Computed properties of Ag5Al2 (R-3m)

The starting structure is a calculated one from the Alexandria database (agm003258729).

Method
Our DFT code relaxed the cell in r2SCAN, with our DFT code's soft PAW datasets, plane waves to 500 eV, Gaussian smearing of 0.1 eV. A copy was also relaxed with PBEsol (our DFT code) and the machine-learned potential MACE-MPA-0.

Computing times, on virtual CPUs of a shared AMD EPYC server
Method | k-points | One run
r2SCAN (our DFT code) | 14×14×14 | 2.6 min on 4 CPUs
r2SCAN (VASP) | 14×14×14 | not given
PBEsol (our DFT code) | 14×14×14 | 2.1 min on 1 CPU
r2SCAN+D3(BJ)-ATM (our DFT code) | 14×14×14 | 3.4 min on 4 CPUs
MACE-MPA-0 | n/a | under 1 s on 1 CPU
One run is the wall time to compute the 7-atom cell from scratch, at fixed geometry with those k-points, plus any analysis of its bands, orbitals and charges, which differs between methods.

The density of states is a broadened average over interpolated bands, and can be 20% or more from the value at the Fermi level itself.

Structure
data_Ag5Al2
_symmetry_space_group_name_H-M 'R-3m'
_symmetry_Int_Tables_number 166
_cell_length_a 2.907
_cell_length_b 2.907
_cell_length_c 48.083
_cell_angle_alpha 90
_cell_angle_beta 90
_cell_angle_gamma 120
loop_
_atom_site_label
_atom_site_fract_x
_atom_site_fract_y
_atom_site_fract_z
Al1 0 0 0.2866
Ag1 0 0 0
Ag2 0 0 0.142
Ag3 0 0 0.4257

Stability
At 0 K, PBEsol finds no imaginary vibration at the zone centre.

Properties
Property | r2SCAN | PBEsol | MACE-MPA-0
Formation energy (eV/atom) | −0.017 | −0.052 | −0.031
Volume per atom (Å³) | 16.76 | 16.35 | 17.30
Bulk modulus (GPa) | n/a | 112 | 78
Density of states at E_F (states/eV per atom) | 0.26 | 0.28 | n/a
Shear modulus (GPa) | n/a | 35 | 25
Debye temperature from elasticity (K) | n/a | 268 | 228
Highest phonon at Γ (cm⁻¹) | n/a | 278 | 226

It has no band gap in r2SCAN.